Relaxed structures: RuIr3

The crystal structure of RuIr3 was changed from I4/mmm to Pmmm, Pm-3m or Cmmm. The composition was held, and the atoms and the lattice relaxed within each structure's symmetry.

RuIr3 (I4/mmm), relaxed in vdW-DF3-opt2 (Quantum ESPRESSO):
{"group": "I4/mmm", "cell": {"a": 3.835, "c": 7.673}, "sites": [["Ir", "2b", 0, 0, 0.5], ["Ir", "4d", 0, 0.5, 0.25], ["Ru", "2a", 0, 0, 0]]}

RuIr3 (I4/mmm), relaxed in vdW-DF-cx (VASP):
{"group": "I4/mmm", "cell": {"a": 3.824, "c": 7.65}, "sites": [["Ir", "2b", 0, 0, 0.5], ["Ir", "4d", 0, 0.5, 0.25], ["Ru", "2a", 0, 0, 0]]}

RuIr3 (I4/mmm), relaxed in r2SCAN+SOC (our DFT code):
{"group": "I4/mmm", "cell": {"a": 3.827, "c": 7.663}, "sites": [["Ir", "2b", 0, 0, 0.5], ["Ir", "4d", 0, 0.5, 0.25], ["Ru", "2a", 0, 0, 0]]}

RuIr3 (Pmmm), relaxed in vdW-DF3-opt2 (Quantum ESPRESSO):
{"group": "Pmmm", "cell": {"a": 2.71, "b": 3.836, "c": 5.43}, "sites": [["Ir", "1c", 0, 0, 0.5], ["Ir", "2t", 0.5, 0.5, 0.2467], ["Ru", "1a", 0, 0, 0]]}

RuIr3 (Pmmm), relaxed in vdW-DF-cx (VASP):
{"group": "Pmmm", "cell": {"a": 2.702, "b": 3.825, "c": 5.414}, "sites": [["Ir", "1c", 0, 0, 0.5], ["Ir", "2t", 0.5, 0.5, 0.2465], ["Ru", "1a", 0, 0, 0]]}

RuIr3 (Pmmm), relaxed in r2SCAN+SOC (our DFT code):
{"group": "Pmmm", "cell": {"a": 2.705, "b": 3.83, "c": 5.42}, "sites": [["Ir", "1c", 0, 0, 0.5], ["Ir", "2t", 0.5, 0.5, 0.2469], ["Ru", "1a", 0, 0, 0]]}

RuIr3 (Pm-3m), relaxed in vdW-DF3-opt2 (Quantum ESPRESSO):
{"group": "Pm-3m", "cell": {"a": 3.835}, "sites": [["Ir", "3c", 0, 0.5, 0.5], ["Ru", "1a", 0, 0, 0]]}

RuIr3 (Pm-3m), relaxed in vdW-DF-cx (VASP):
{"group": "Pm-3m", "cell": {"a": 3.824}, "sites": [["Ir", "3c", 0, 0.5, 0.5], ["Ru", "1a", 0, 0, 0]]}

RuIr3 (Cmmm), relaxed in r2SCAN (our DFT code):
{"group": "Cmmm", "cell": {"a": 5.414, "b": 7.661, "c": 2.704}, "sites": [["Ir", "2b", 0, 0.5, 0], ["Ir", "4f", 0.25, 0.25, 0.5], ["Ru", "2a", 0, 0, 0]]}

RuIr3 (Cmmm), relaxed in PBEsol (our DFT code):
{"group": "Cmmm", "cell": {"a": 5.393, "b": 7.632, "c": 2.694}, "sites": [["Ir", "2b", 0, 0.5, 0], ["Ir", "4f", 0.25, 0.25, 0.5], ["Ru", "2a", 0, 0, 0]]}

RuIr3 (Cmmm), relaxed in vdW-DF3-opt2 (Quantum ESPRESSO):
{"group": "Cmmm", "cell": {"a": 5.425, "b": 7.678, "c": 2.71}, "sites": [["Ir", "2b", 0, 0.5, 0], ["Ir", "4f", 0.25, 0.25, 0.5], ["Ru", "2a", 0, 0, 0]]}

RuIr3 (Cmmm), relaxed in vdW-DF-cx (VASP):
{"group": "Cmmm", "cell": {"a": 5.41, "b": 7.655, "c": 2.702}, "sites": [["Ir", "2b", 0, 0.5, 0], ["Ir", "4f", 0.25, 0.25, 0.5], ["Ru", "2a", 0, 0, 0]]}

RuIr3 (Cmmm), relaxed in r2SCAN+SOC (our DFT code):
{"group": "Cmmm", "cell": {"a": 5.416, "b": 7.661, "c": 2.705}, "sites": [["Ir", "2b", 0, 0.5, 0], ["Ir", "4f", 0.25, 0.25, 0.5], ["Ru", "2a", 0, 0, 0]]}
